Relaxed structures: VOF2

In VOF2, one O atom in 8 was replaced by N, Cl or As. All runs used one cell of 32 atoms, in which the atoms and the lattice relaxed.

VOF2 (P21/c), spin-polarized, relaxed in r2SCAN:
{"group": "P2_1/c", "cell": {"a": 5.263, "b": 5.083, "c": 7.378, "beta": 93.56}, "sites": [["F", "4e", 0.064, 0.0677, 0.296], ["F", "4e", 0.4382, 0.0584, 0.7039], ["O", "4e", 0.2504, 0.6646, 0.4981], ["V", "4e", 0.2498, 0.7309, 0.7108]]}

VOF2 (P21/c), spin-polarized, relaxed in PBEsol:
{"group": "P2_1/c", "cell": {"a": 5.273, "b": 5.269, "c": 7.407, "beta": 90.49}, "sites": [["F", "4e", 0.0567, 0.0572, 0.2577], ["F", "4e", 0.4438, 0.0556, 0.7423], ["O", "4e", 0.25, 0.7366, 0.4986], ["V", "4e", 0.25, 0.7472, 0.7185]]}

VOF2 (P21/c), spin-polarized, relaxed in r2SCAN0:
{"group": "P2_1/c", "cell": {"a": 5.253, "b": 5.135, "c": 7.407, "beta": 92.59}, "sites": [["F", "4e", 0.0572, 0.0607, 0.287], ["F", "4e", 0.4447, 0.0519, 0.7132], ["O", "4e", 0.2499, 0.6811, 0.4996], ["V", "4e", 0.2498, 0.7337, 0.7101]]}

N substituting for O in VOF2 (P21/c), 1 in 8, spin-polarized, relaxed in r2SCAN:
32
Lattice="-5.2654 5.0986 0.0677 -5.2647 -5.0985 0.0455 4.9169 0.0157 7.3652" pbc="T T T"
O -9.21 -0.791 0.14
F -3.014 -2.852 1.539
F -5.683 -2.212 1.561
V -4.025 -1.187 1.603
F -3.024 2.263 1.561
F -5.669 2.891 1.597
V -4.022 3.934 1.639
F -2.412 -0.286 2.185
F -5.035 0.352 2.208
F 0.216 0.353 2.212
V -6.679 1.377 2.233
V -1.423 1.379 2.174
F -7.665 -0.286 2.293
O -1.487 -3.387 3.734
N -4.138 -1.682 3.748
O -1.51 1.702 3.743
O -4.122 3.409 3.774
F -0.575 -0.325 5.244
F 2.077 0.3 5.212
V -4.197 -1.373 5.274
V 1.07 -1.36 5.274
F -5.793 -0.309 5.284
F -3.171 0.245 5.264
V -1.585 -3.913 5.855
F 0.054 -2.885 5.884
F -2.645 -2.274 5.908
V -1.59 1.187 5.869
F 0.03 2.271 5.889
F -2.583 2.847 5.922
O 0.971 -0.865 7.384
O -1.661 0.873 7.436
O 3.604 0.873 7.376

N substituting for O in VOF2 (P21/c), 1 in 8, spin-polarized, relaxed in PBEsol:
32
Lattice="-5.2498 5.2451 -0.0637 -5.249 -5.2444 -0.071 5.0784 0.0048 7.6196" pbc="T T T"
O -9.179 -1.217 -0.066
V -3.973 -1.295 1.568
V -3.972 3.954 1.596
F -5.619 -2.312 1.714
F -2.968 -2.944 1.76
F -4.986 0.333 1.847
F -2.978 2.312 1.811
F -5.607 2.94 1.769
F -7.599 -0.306 1.884
F -2.343 -0.299 1.892
F 0.269 0.325 1.976
V -6.61 1.331 2.092
V -1.361 1.331 2.159
N -4.031 -1.387 3.689
O -1.393 -3.849 3.766
O -1.395 1.393 3.769
O -4.029 3.86 3.757
V -4.06 -1.329 5.266
V 1.189 -1.325 5.433
F -5.637 -0.265 5.523
F -3.014 0.255 5.549
F -0.447 -0.31 5.609
F 2.19 0.317 5.634
F 0.182 -2.943 5.736
F -2.501 -2.361 5.684
F 0.134 2.364 5.73
F -2.436 2.931 5.697
V -1.447 -3.948 5.922
V -1.449 1.297 5.926
O -1.493 1.239 7.533
O 1.148 -1.237 7.555
O 3.764 1.239 7.6

N substituting for O in VOF2 (P21/c), 1 in 8, spin-polarized, relaxed in HSE06:
32
Lattice="-5.2895 5.2899 -0.0856 -5.2895 -5.29 -0.0842 5.1424 -0.0014 7.8012" pbc="T T T"
O -3.972 -1.293 -0.047
O -3.975 4.002 0.013
V -3.999 -1.317 1.541
V -4 3.975 1.58
F -2.94 -2.914 1.838
F -5.597 -2.385 1.802
F -7.698 -0.261 1.846
F -5.6 2.908 1.84
F -2.413 -0.258 1.893
F -5.067 0.271 1.856
F -2.944 2.372 1.873
F 0.224 0.276 1.982
V -6.656 1.33 2.154
V -1.368 1.33 2.239
O -1.4 -3.938 3.82
N -4.038 -1.353 3.829
O -1.402 1.353 3.819
O -4.037 3.935 3.84
V -4.069 -1.331 5.36
V 1.22 -1.331 5.505
F -5.617 -0.247 5.654
F -2.997 0.215 5.703
F 0.145 -2.907 5.812
F -2.537 -2.404 5.757
F -0.368 -0.258 5.756
F 2.28 0.256 5.805
F 0.135 2.424 5.793
F -2.496 2.897 5.776
V -1.437 -3.977 6.078
V -1.437 1.314 6.077
O -1.464 -4 7.654
O -1.463 1.291 7.653

N substituting for O in VOF2 (P21/c), 1 in 8, spin-polarized, relaxed in r2SCAN0:
32
Lattice="-5.2506 5.1403 0.0251 -5.2508 -5.141 0.0103 4.9588 0.0108 7.4473" pbc="T T T"
O -9.191 -0.886 0.085
F -2.967 -2.839 1.594
F -5.615 -2.268 1.597
V -4.001 -1.208 1.561
F -2.973 2.308 1.61
F -5.612 2.877 1.628
V -4 3.949 1.61
F -2.423 -0.26 2.118
F -5.038 0.311 2.126
F -7.659 -0.259 2.184
F 0.201 0.318 2.169
V -6.644 1.371 2.202
V -1.403 1.373 2.183
O -1.451 -3.503 3.734
O -1.476 1.639 3.74
N -4.094 -1.619 3.768
O -4.084 3.505 3.769
V -4.145 -1.371 5.272
V 1.106 -1.361 5.299
F -5.715 -0.289 5.34
F -0.499 -0.292 5.328
F -3.104 0.226 5.337
F 2.142 0.264 5.32
V -1.539 -3.935 5.895
F 0.06 -2.87 5.861
F -2.61 -2.318 5.86
V -1.542 1.208 5.903
F 0.051 2.309 5.858
F -2.569 2.833 5.877
O 1.02 -0.941 7.442
O 3.65 0.949 7.44
O -1.598 0.95 7.459

Cl substituting for O in VOF2 (P21/c), 1 in 8, spin-polarized, relaxed in r2SCAN:
32
Lattice="-5.3018 5.1397 0.0612 -5.3029 -5.1418 0.017 4.9785 0.0318 7.573" pbc="T T T"
O -9.288 -0.882 0.095
F -2.948 -2.861 1.428
F -5.723 -2.27 1.468
V -4.049 -1.216 1.556
F -3.039 2.298 1.612
F -5.673 2.875 1.623
F -2.437 -0.27 2.082
F -5.08 0.314 2.118
F 0.212 0.358 2.12
V -4.079 3.844 2.145
F -7.724 -0.297 2.197
V -6.722 1.353 2.212
V -1.428 1.382 2.177
O -1.467 -3.504 3.726
Cl -4.144 -2.023 3.795
O -1.533 1.646 3.754
O -4.156 3.571 3.766
F -0.494 -0.212 5.351
F 2.161 0.311 5.351
F -5.821 -0.251 5.505
F -3.188 0.316 5.459
V 1.088 -1.25 5.614
F 0.027 -2.812 5.907
V -1.586 -3.866 5.986
V -1.572 1.252 6.01
F -2.618 2.871 5.963
F -2.55 -2.195 6.126
V -4.225 -1.183 6.089
F 0.038 2.301 6.174
O 1.003 -0.911 7.503
O 3.637 0.93 7.521
O -1.661 0.889 7.557

Cl substituting for O in VOF2 (P21/c), 1 in 8, spin-polarized, relaxed in PBEsol:
32
Lattice="-5.2918 5.188 0.0194 -5.2932 -5.1902 -0.0094 5.0181 0.0208 7.5805" pbc="T T T"
O -9.272 -0.989 0.071
F -2.917 -2.872 1.455
F -5.694 -2.306 1.483
V -4.033 -1.239 1.505
F -2.996 2.333 1.667
F -5.639 2.869 1.661
F -2.447 -0.247 2.002
F -5.078 0.295 2.019
F -7.715 -0.261 2.107
F 0.191 0.338 2.082
V -6.698 1.351 2.145
V -1.411 1.379 2.143
V -4.055 3.907 2.055
O -1.46 -3.608 3.713
O -1.479 1.587 3.734
Cl -4.11 -1.976 3.759
O -4.111 3.699 3.772
F -0.479 -0.207 5.391
F 2.206 0.332 5.416
V 1.131 -1.283 5.528
F -5.767 -0.254 5.51
F -3.14 0.299 5.485
F 0.049 -2.866 5.817
F -2.552 2.865 5.855
V -1.541 -3.899 5.959
V -4.179 -1.221 6.036
V -1.53 1.264 5.975
F -2.514 -2.242 6.051
F 0.066 2.318 6.107
O 1.049 -1.024 7.441
O -1.617 0.968 7.545
O 3.69 1.01 7.543

Cl substituting for O in VOF2 (P21/c), 1 in 8, spin-polarized, relaxed in HSE06:
32
Lattice="-5.3188 5.2741 -0.0187 -5.3192 -5.2749 -0.0544 5.1047 0.0246 7.8999" pbc="T T T"
O -9.313 -1.095 -0.047
V -4.036 -1.275 1.526
F -2.882 -2.87 1.56
F -5.646 -2.406 1.555
F -2.961 2.43 1.779
F -5.596 2.894 1.754
F -5.14 0.258 1.943
F -7.795 -0.233 2.007
F -2.48 -0.2 1.952
F 0.191 0.272 2.052
V -6.715 1.367 2.2
V -1.392 1.381 2.239
V -4.054 3.959 2.203
O -1.443 -3.765 3.787
Cl -4.1 -1.81 3.843
O -1.437 1.516 3.807
O -4.102 3.823 3.803
F -0.375 -0.178 5.681
F 2.29 0.261 5.714
V 1.172 -1.288 5.838
F -5.707 -0.206 5.762
F -3.064 0.261 5.765
F 0.054 -2.837 5.95
F -2.59 2.878 5.965
V -1.501 -3.959 6.205
F -2.548 -2.342 6.163
V -1.499 1.302 6.223
F 0.071 2.413 6.225
V -4.158 -1.251 6.273
O 1.113 -1.112 7.811
O -1.561 1.097 7.777
O 3.777 1.12 7.814

Cl substituting for O in VOF2 (P21/c), 1 in 8, spin-polarized, relaxed in r2SCAN0:
32
Lattice="-5.2891 5.1565 0.034 -5.2902 -5.1583 -0.0108 5.0065 0.032 7.6479" pbc="T T T"
O -9.263 -0.925 0.037
F -2.903 -2.824 1.456
F -5.656 -2.311 1.482
V -4.029 -1.223 1.542
F -2.984 2.348 1.63
F -5.609 2.852 1.628
F -7.741 -0.255 2.124
F -2.462 -0.234 2.052
F -5.095 0.275 2.073
F 0.191 0.309 2.096
V -4.055 3.856 2.14
V -6.694 1.358 2.195
V -1.41 1.378 2.187
O -1.44 -3.554 3.716
O -1.501 1.61 3.742
O -4.122 3.599 3.721
Cl -4.113 -1.983 3.801
F -0.451 -0.191 5.42
F 2.201 0.303 5.432
F -3.123 0.286 5.523
F -5.747 -0.223 5.552
V 1.115 -1.25 5.657
F 0.033 -2.801 5.907
F -2.594 2.86 5.947
V -1.55 -3.879 6.039
F -2.552 -2.241 6.129
V -4.187 -1.194 6.123
V -1.542 1.259 6.062
F 0.035 2.343 6.186
O 1.038 -0.933 7.602
O -1.621 0.935 7.596
O 3.675 0.968 7.587

As substituting for O in VOF2 (P21/c), 1 in 8, spin-polarized, relaxed in r2SCAN:
32
Lattice="-5.2345 5.2698 0.0031 -5.1862 -5.2229 -0.0009 4.9403 -0.0195 7.7515" pbc="T T T"
O -9.026 -1.068 0.162
O -6.893 1.155 0.154
F -5.556 -2.176 1.101
V -3.907 -1.108 1.465
V -1.326 1.388 1.561
F -5.666 3.013 1.722
F -4.946 0.45 1.85
F 0.281 0.366 1.945
F -2.954 2.366 1.857
F -3.031 -2.777 2.105
F -2.395 -0.151 2.213
V -6.605 1.415 2.241
V -4.024 3.955 2.19
F -7.55 -0.284 2.316
O -0.793 2.05 3.508
As -4.782 -2.035 3.761
O -4.237 3.758 3.846
O -1.254 -3.749 3.921
F 2.092 0.281 5.436
F -3.102 0.187 5.616
V 1.129 -1.366 5.708
F -5.654 -0.425 5.674
F -2.433 2.785 5.704
V -1.452 -3.979 5.772
F -0.553 -0.258 5.793
F -2.492 -2.304 5.952
F 0.188 -2.996 6.077
V -4.076 -1.348 6.312
V -1.597 1.216 6.342
F 0.051 2.186 6.495
O 1.358 -1.124 7.575
O 3.519 1.014 7.684

As substituting for O in VOF2 (P21/c), 1 in 8, spin-polarized, relaxed in PBEsol:
32
Lattice="-5.2691 5.2604 0.0976 -5.2085 -5.2017 -0.0058 4.9008 0.0481 7.5879" pbc="T T T"
O -9.012 -1.088 0.234
O -6.787 1.031 0.173
F -5.571 -2.189 1.159
V -3.907 -1.141 1.488
V -1.347 1.396 1.649
F -5.635 2.933 1.729
F -2.931 -2.815 1.798
F 0.223 0.323 1.901
F -4.974 0.377 2.024
F -2.959 2.358 1.974
F -2.41 -0.181 2.223
V -4.039 3.946 2.151
V -6.623 1.398 2.269
F -7.607 -0.25 2.357
O -0.83 2.035 3.557
O -1.326 -3.681 3.836
As -4.814 -2.004 3.753
O -4.268 3.801 3.88
F 2.074 0.339 5.313
V 1.047 -1.281 5.545
F -3.188 0.295 5.503
F -0.602 -0.181 5.576
V -1.569 -3.857 5.734
F -2.618 -2.222 5.757
F -5.781 -0.219 5.809
F -2.57 2.876 5.761
F 0.03 -2.833 5.99
V -4.186 -1.222 6.18
V -1.636 1.285 6.188
F -0.018 2.276 6.387
O 1.208 -0.965 7.421
O 3.399 1.168 7.556
